Relaxed structures: Mg4TiSnO8

Shear strain was applied to Mg4TiSnO8 between [110] and [001]. The strain is the decrease of the right angle between them, in hundredths of a radian. Only the atoms relaxed in the strained cells.

Mg4TiSnO8 (F-43m), relaxed in r2SCAN (VASP):
{"group": "F-43m", "cell": {"a": 8.474}, "sites": [["Mg", "16e", 0.1254, 0.1254, 0.8746], ["O", "16e", 0.1237, 0.1237, 0.1237], ["O", "16e", 0.1335, 0.1335, 0.6335], ["Sn", "4b", 0, 0, 0.5], ["Ti", "4c", 0.25, 0.25, 0.25]]}

Mg4TiSnO8 (F-43m), +1.5% shear strain between [110] and [001], relaxed in r2SCAN (VASP):
{"group": "Cm", "cell": {"a": 10.305, "b": 5.992, "c": 5.992, "beta": 124.69}, "sites": [["Mg", "2a", 0.1252, 0, 0.8746], ["Mg", "2a", 0.1256, 0, 0.3766], ["Mg", "4b", 0.3746, 0.2492, 0.8744], ["O", "2a", 0.3664, 0, 0.6337], ["O", "2a", 0.3666, 0, 0.0999], ["O", "2a", 0.3759, 0.5, 0.6281], ["O", "2a", 0.3767, 0.5, 0.1237], ["O", "4b", 0.1237, 0.2474, 0.1242], ["O", "4b", 0.1335, 0.233, 0.6336], ["Sn", "2a", 0, 0.5, 0.4981], ["Ti", "2a", 0.25, 0.5, 0.251]]}

Mg4TiSnO8 (F-43m), +1.5% shear strain between [110] and [001], relaxed in PBEsol (VASP):
{"group": "Cm", "cell": {"a": 10.317, "b": 5.999, "c": 5.999, "beta": 124.69}, "sites": [["Mg", "2a", 0.125, 0, 0.8748], ["Mg", "2a", 0.1254, 0, 0.3761], ["Mg", "4b", 0.3748, 0.2496, 0.8746], ["O", "2a", 0.3663, 0, 0.6338], ["O", "2a", 0.3665, 0, 0.0996], ["O", "2a", 0.3755, 0.5, 0.6268], ["O", "2a", 0.3763, 0.5, 0.1242], ["O", "4b", 0.1242, 0.2483, 0.1246], ["O", "4b", 0.1336, 0.2329, 0.6337], ["Sn", "2a", 0.5, 0, 0.498], ["Ti", "2a", 0.25, 0.5, 0.2511]]}

Mg4TiSnO8 (F-43m), +3% shear strain between [110] and [001], relaxed in r2SCAN (VASP):
{"group": "Cm", "cell": {"a": 10.232, "b": 5.992, "c": 5.993, "beta": 124.11}, "sites": [["Mg", "2a", 0.125, 0, 0.8746], ["Mg", "2a", 0.1258, 0, 0.377], ["Mg", "4b", 0.3746, 0.2492, 0.8741], ["O", "2a", 0.3663, 0, 0.6339], ["O", "2a", 0.3667, 0, 0.1003], ["O", "2a", 0.3755, 0.5, 0.6274], ["O", "2a", 0.3771, 0.5, 0.1237], ["O", "4b", 0.1238, 0.2475, 0.1246], ["O", "4b", 0.1334, 0.233, 0.6337], ["Sn", "2a", 0.0001, 0.5, 0.4962], ["Ti", "2a", 0.25, 0.5, 0.2521]]}

Mg4TiSnO8 (F-43m), +3% shear strain between [110] and [001], relaxed in PBEsol (VASP):
{"group": "Cm", "cell": {"a": 10.243, "b": 5.999, "c": 5.999, "beta": 124.11}, "sites": [["Mg", "2a", 0.1248, 0, 0.8748], ["Mg", "2a", 0.1256, 0, 0.3765], ["Mg", "4b", 0.3748, 0.2495, 0.8743], ["O", "2a", 0.3662, 0, 0.634], ["O", "2a", 0.3666, 0, 0.1], ["O", "2a", 0.3751, 0.5, 0.6261], ["O", "2a", 0.3767, 0.5, 0.1241], ["O", "4b", 0.1242, 0.2483, 0.1251], ["O", "4b", 0.1335, 0.2329, 0.6338], ["Sn", "2a", 0, 0.5, 0.4961], ["Ti", "2a", 0.25, 0.5, 0.2522]]}

Mg4TiSnO8 (F-43m), +4.5% shear strain between [110] and [001], relaxed in r2SCAN (VASP):
{"group": "Cm", "cell": {"a": 10.159, "b": 5.992, "c": 5.994, "beta": 123.54}, "sites": [["Mg", "2a", 0.1248, 0, 0.8745], ["Mg", "2a", 0.126, 0, 0.3774], ["Mg", "4b", 0.3746, 0.2492, 0.8739], ["O", "2a", 0.3662, 0, 0.6341], ["O", "2a", 0.3667, 0, 0.1005], ["O", "2a", 0.3752, 0.5, 0.6268], ["O", "2a", 0.3775, 0.5, 0.1237], ["O", "4b", 0.1239, 0.2476, 0.1252], ["O", "4b", 0.1333, 0.2331, 0.6337], ["Sn", "2a", 0, 0.5, 0.4942], ["Ti", "2a", 0.2501, 0.5, 0.2532]]}

Mg4TiSnO8 (F-43m), +4.5% shear strain between [110] and [001], relaxed in PBEsol (VASP):
{"group": "Cm", "cell": {"a": 10.17, "b": 5.999, "c": 6.0, "beta": 123.54}, "sites": [["Mg", "2a", 0.1246, 0, 0.8748], ["Mg", "2a", 0.1258, 0, 0.3769], ["Mg", "4b", 0.3747, 0.2495, 0.8741], ["O", "2a", 0.3661, 0, 0.6342], ["O", "2a", 0.3666, 0, 0.1003], ["O", "2a", 0.3747, 0.5, 0.6254], ["O", "2a", 0.3772, 0.5, 0.1241], ["O", "4b", 0.1243, 0.2484, 0.1256], ["O", "4b", 0.1334, 0.2329, 0.6338], ["Sn", "2a", 0, 0.5, 0.4942], ["Ti", "2a", 0.2501, 0.5, 0.2533]]}
